Crystal record: CuGe4Se2Te3 (Cm)

This crystal was modelled from SnGe4Se2Te3 (Cm; itself made from GeTe by substitution) by replacing Sn by Cu.

How was it computed?
We optimised the atoms and lattice with plane-wave PBEsol in GPAW, keeping the symmetry. For comparison we relaxed it with the machine-learned potential PET-MAD-S 1.6.

Computing times, on virtual CPUs of a shared server
Method | k-points | One run
PBEsol (GPAW) | 9×9×2 | 3.3 min on 2 CPUs
LAK (VASP) | 9×9×2 | not given
PET-MAD-S 1.6 | n/a | under 1 s on 1 CPU
One run is the wall time to compute the 10-atom cell from scratch, at fixed geometry with those k-points, plus any analysis of its bands, orbitals and charges, which differs between methods.

The density of states is a broadened average over interpolated bands, and can be 20% or more from the value at the Fermi level itself.

Where are the atoms?
data_CuGe4Se2Te3
_symmetry_space_group_name_H-M 'Cm'
_symmetry_Int_Tables_number 8
_cell_length_a 7.008
_cell_length_b 3.963
_cell_length_c 16.604
_cell_angle_alpha 90
_cell_angle_beta 100.31
_cell_angle_gamma 90
loop_
_atom_site_label
_atom_site_fract_x
_atom_site_fract_y
_atom_site_fract_z
Ge1 0.021 0 0.0106
Ge2 0.6111 0 0.7917
Ge3 0.2144 0 0.5987
Ge4 0.8145 0 0.4067
Se1 0.9189 0 0.6914
Se2 0.5045 0 0.5006
Cu1 0.3926 0 0.215
Te1 0.3334 0 0.8961
Te2 0.0876 0 0.2977
Te3 0.7491 0 0.1126

What is known of its stability?
At 0 K, PET-MAD-S 1.6 finds it unstable against strain.

What does the calculation predict?
Formation energy (eV/atom): PBEsol gives −0.118, PET-MAD-S 1.6 gives −0.064
Volume per atom (Å³): PBEsol gives 22.69, PET-MAD-S 1.6 gives 24.59
Density of states at E_F (states/eV per atom): PBEsol gives 0.37

It has no band gap in PBEsol.